Relaxed structures: PdAgF4

In PdAgF4, one F atom in 16 (2-fold site) was replaced by S or Br. All runs used one cell of 24 atoms, in which the atoms and the lattice relaxed.

PdAgF4 (C2/c), relaxed in r2SCAN+rVV10:
{"group": "C2/c", "cell": {"a": 7.249, "b": 10.603, "c": 5.531, "beta": 130.63}, "sites": [["Ag", "4e", 0, 0.1051, 0.25], ["F", "8f", 0.1954, 0.2148, 0.7412], ["F", "8f", 0.2161, 0.4686, 0.7921], ["Pd", "4e", 0, 0.3435, 0.75]]}

S substituting for F (2-fold site) in PdAgF4 (C2/c), 1 in 16, relaxed in r2SCAN:
24
Lattice="-0.1428 5.4274 -4.343 -0.0085 -5.4097 -4.3277 -7.2354 0.0833 0.0067" pbc="T T T"
S -2.915 -0.23 -7.565
Pd -4.627 1.122 -7.571
F -5.979 -0.384 -7.455
Ag -1.052 1.395 -7.524
F -5.167 -2.421 -5.574
Ag -2.963 -1.566 -5.501
F -1.298 3.422 -5.425
Ag -6.316 3.917 -5.389
F -0.738 -2.131 -5.346
Pd -6.408 -0.91 -5.319
F -0.509 0.59 -5.284
F -4.098 3.098 -5.247
F -4.817 0.186 -5.06
F -3.195 -2.845 -3.582
F -2.369 -0.457 -3.365
Pd -0.995 0.925 -3.281
F -6.872 2.377 -3.345
F -6.814 -0.379 -3.198
Ag -4.668 1.726 -3.246
F -2.423 2.24 -3.224
F -6.106 -3.08 -2.981
F -4.331 0.196 -1.47
F -1.409 0.704 -1.233
Pd -2.714 -0.854 -1.127

S substituting for F (2-fold site) in PdAgF4 (C2/c), 1 in 16, relaxed in PBEsol:
24
Lattice="-0.1643 5.4829 -4.3441 0.0608 -5.5309 -4.4136 -7.1569 0.1464 0.046" pbc="T T T"
S -2.861 -0.308 -7.613
Pd -4.538 1.064 -7.623
Ag -0.981 1.163 -7.599
F -5.874 -0.43 -7.41
F -5.073 -2.31 -5.578
F -0.704 -2.066 -5.577
Ag -2.891 -1.603 -5.549
Ag -6.257 3.894 -5.486
Pd -6.306 -0.792 -5.352
F -0.506 0.596 -5.338
F -4.091 3.226 -5.258
F -1.264 3.574 -5.319
F -4.733 0.298 -5.024
F -3.092 -2.985 -3.708
F -6.748 -0.456 -3.287
F -2.355 -0.524 -3.307
Pd -0.972 0.858 -3.295
F -6.739 2.346 -3.334
Ag -4.574 1.903 -3.182
F -2.383 2.203 -3.219
F -6.022 -3.212 -3.057
F -4.301 0.256 -1.476
F -1.349 0.744 -1.2
Pd -2.675 -0.777 -1.093

S substituting for F (2-fold site) in PdAgF4 (C2/c), 1 in 16, relaxed in r2SCAN+rVV10:
24
Lattice="-0.1065 5.3416 -4.2903 -0.0118 -5.3116 -4.2594 -7.2129 0.0557 0.0335" pbc="T T T"
S -2.863 -0.212 -7.461
Pd -4.575 1.133 -7.456
F -5.932 -0.359 -7.373
Ag -1.01 1.42 -7.417
F -5.143 -2.489 -5.441
Ag -2.947 -1.542 -5.43
F -1.27 3.272 -5.419
Ag -6.275 3.88 -5.261
F -0.733 -2.157 -5.174
Pd -6.37 -0.972 -5.2
F -0.457 0.584 -5.212
F -4.061 2.972 -5.185
F -4.765 0.116 -4.991
F -3.175 -2.745 -3.483
F -2.336 -0.424 -3.358
Pd -0.973 0.956 -3.229
Ag -4.662 1.661 -3.221
F -2.416 2.249 -3.173
F -6.856 2.407 -3.245
F -6.749 -0.331 -3.069
F -6.082 -2.989 -2.893
F -4.313 0.164 -1.454
F -1.407 0.674 -1.208
Pd -2.71 -0.899 -1.131
